Crystal record: Gd5Ge2Si (Cmcm)

The starting structure is that of Ce5Si3 (Cmcm), with Ce replaced by Gd, and the Si on one of its sites replaced by Ge.

VASP relaxed the atoms and the lattice in PBE+U, with PBE PAW potentials (Si, Ge_d, Gd), a 520 eV cutoff, Gaussian smearing of 0.1 eV, U = 6 eV on Gd f and 4×4×4 k-points along the computed cell's own vectors. The spins are collinear and spin–orbit coupling is left out, so no moment has an orbital part. An atom's moment is the part within a sphere round it, so the atoms' moments needn't add up to the cell's. In a test, a search of spin orders like the one below ended with antiparallel spins for three in four known antiferromagnets, and with parallel ones for seven in eight ferromagnets.

Computing times, on virtual CPUs of a shared server
Method | k-points | Work | Runs | Total CPU time
PBE+U (VASP) | 4×4×4 | 1 cell of 16 atoms, relaxed | 5 | 48 h
A total includes any relaxation, mostly from another method's geometry, and further runs for band edges, spin states, other properties or references, whose cells and meshes can differ.

The PBE+U formation energy is against the pure elements, each relaxed by the same method, and has no fitted corrections. In a test on known compounds, such values lay typically 0.05 eV per atom from measured enthalpies, and over 0.18 in one case of ten. It doesn't show whether the crystal is stable against other compounds.

The crystal is orthorhombic, Cmcm (No. 63), with a = 14.990 Å, b = 8.691 Å, c = 6.443 Å. These and the sites are of the conventional cell, and the computed one has 16 atoms.

Element | Site | Position | Spin moment in PBE+U (μB)
Si | 4c | 0, 0.6137, 1/4 | −0.09
Ge | 8g | 0.1935, 0.1927, 1/4 | −0.10
Gd | 8e | 0.3355, 0, 0 | 7.06
Gd | 4c | 0, 0.2593, 1/4 | 7.04
Gd | 8g | 0.3718, 0.3707, 1/4 | 7.04

Property | Method and value
Net spin moment of the 16-atom cell | PBE+U gives 75.47 μB
Formation energy | PBE+U gives −0.711 eV/atom
Volume | PBE+U gives 26.23 Å³ per atom

In PBE+U the state given has parallel spins, and no gap or one of under 0.1 eV. Its spins started with sizes of 7 μB on Gd. The crystal was first relaxed from a start with parallel spins, and two other patterns of signs were then tried at that geometry. The first state is the one given. The nearest other had antiparallel spins that don't cancel, with a net moment of 60.77 μB for this cell, and lay 13 meV per atom of Gd above it. An order that wasn't tried may lie lower. The relaxation kept the symmetry of the atoms and their starting spins. Any distortions of under 0.02 Å were then averaged out.